Relaxed structures: TaS2

Sheets with different numbers of (0001) layers were taken from layered TaS2, stacked as in the bulk. Each sheet stands free in vacuum, and its atoms and in-plane lattice relaxed.

A sheet of TaS2 (R-3m), 1 layer, relaxed in vdW-DF2 (SIESTA):
3
Lattice="3.5014 0 0 -1.7507 3.0323 0 0 0 16.0905" pbc="T T F"
S 0 2.022 6.524
Ta 0 0 8.045
S 1.751 1.011 9.567

A sheet of TaS2 (R-3m), 2 layers, relaxed in vdW-DF2 (SIESTA):
6
Lattice="3.5006 0 0 -1.7503 3.0316 0 0 0 22.034" pbc="T T F"
S 0 2.021 6.375
Ta 0 0 7.899
S 1.75 1.011 9.42
S 0 0 12.614
Ta 1.75 1.011 14.135
S 0 2.021 15.659

A sheet of TaS2 (R-3m), 3 layers, relaxed in PBE+D3(BJ) (GPAW):
9
Lattice="3.3344 0 0 -1.6672 2.8877 0 0 0 27.9775" pbc="T T F"
S 0 1.925 6.49
Ta 0 0 8.042
S 1.667 0.963 9.584
S 0 0 12.444
Ta 1.667 0.963 13.989
S 0 1.925 15.534
S 1.667 0.963 18.394
Ta 0 1.925 19.936
S 0 0 21.487

A sheet of TaS2 (R-3m), 3 layers, relaxed in vdW-DF2 (SIESTA):
9
Lattice="3.501 0 0 -1.7505 3.032 0 0 0 27.9775" pbc="T T F"
S 0 2.021 6.234
Ta 0 0 7.758
S 1.751 1.011 9.279
S 0 0 12.466
Ta 1.751 1.011 13.989
S 0 2.021 15.512
S 1.751 1.011 18.699
Ta 0 2.021 20.219
S 0 0 21.743

A sheet of TaS2 (R-3m), 5 layers, relaxed in PBE+D3(BJ) (GPAW):
15
Lattice="3.333 0 0 -1.6665 2.8865 0 0 0 39.8645" pbc="T T F"
S 0 1.924 6.509
Ta 0 0 8.061
S 1.666 0.962 9.603
S 0 0 12.454
Ta 1.666 0.962 14
S 0 1.924 15.545
S 1.666 0.962 18.387
Ta 0 1.924 19.932
S 0 0 21.477
S 0 1.924 24.32
Ta 0 0 25.865
S 1.666 0.962 27.41
S 0 0 30.261
Ta 1.666 0.962 31.804
S 0 1.924 33.356

A sheet of TaS2 (R-3m), 5 layers, relaxed in vdW-DF2 (SIESTA):
15
Lattice="3.5003 0 0 -1.7502 3.0314 0 0 0 39.8645" pbc="T T F"
S 0 2.021 5.945
Ta 0 0 7.469
S 1.75 1.01 8.989
S 0 0 12.171
Ta 1.75 1.01 13.694
S 0 2.021 15.217
S 1.75 1.01 18.409
Ta 0 2.021 19.932
S 0 0 21.455
S 0 2.021 24.647
Ta 0 0 26.171
S 1.75 1.01 27.693
S 0 0 30.875
Ta 1.75 1.01 32.396
S 0 2.021 33.92
